Crystal record: In2Si7 (P-31m)

This crystal was modelled from In2Sn7 (P-31m) by replacing Sn by Si.

We optimised the atoms and lattice with plane-wave r2SCAN in VASP, keeping the symmetry. For comparison we relaxed it with PBEsol (VASP).

Computing times, on virtual CPUs of a shared Intel Xeon server
Method | k-points | One run
r2SCAN (VASP) | 8×8×4 | not given
r2SCAN (GPAW) | 8×8×4 | 14 min on 8 CPUs
PBEsol (VASP) | 8×8×4 | not given
HSE06 (VASP) | 8×8×4 | not given
One run is the wall time to compute the 9-atom cell from scratch, at fixed geometry with those k-points, plus any analysis of its bands, orbitals and charges, which differs between methods. HSE06 (VASP) takes its exact exchange from every second k-point along each axis.

A machine-learned potential finds that this structure, once disturbed, distorts and gains at least 235 meV per atom. The density of states is a broadened average over interpolated bands, and can be 20% or more from the value at the Fermi level itself.

Formation energy (eV/atom): r2SCAN gives 0.734, PBEsol gives 0.475
Volume per atom (Å³): r2SCAN gives 17.98, PBEsol gives 17.48
Density of states at E_F (states/eV per atom): r2SCAN gives 0.36, PBEsol gives 0.39

It has no band gap in r2SCAN. It has none in HSE06 either. VdW-DF2 in the program VASP has no result, as its relaxation didn't settle in 14 steps. The machine-learned potential MACE-MPA-0 has no result, as its cell changes shape by over a third as it relaxes.

In r2SCAN it is unstable against its elements.

Trigonal, P-31m (No. 162), with a = 5.075 Å, c = 7.255 Å
In 2c (1/3, 2/3, 0)
Si 1a (0, 0, 0), 6k (0, 0.3274, 0.368)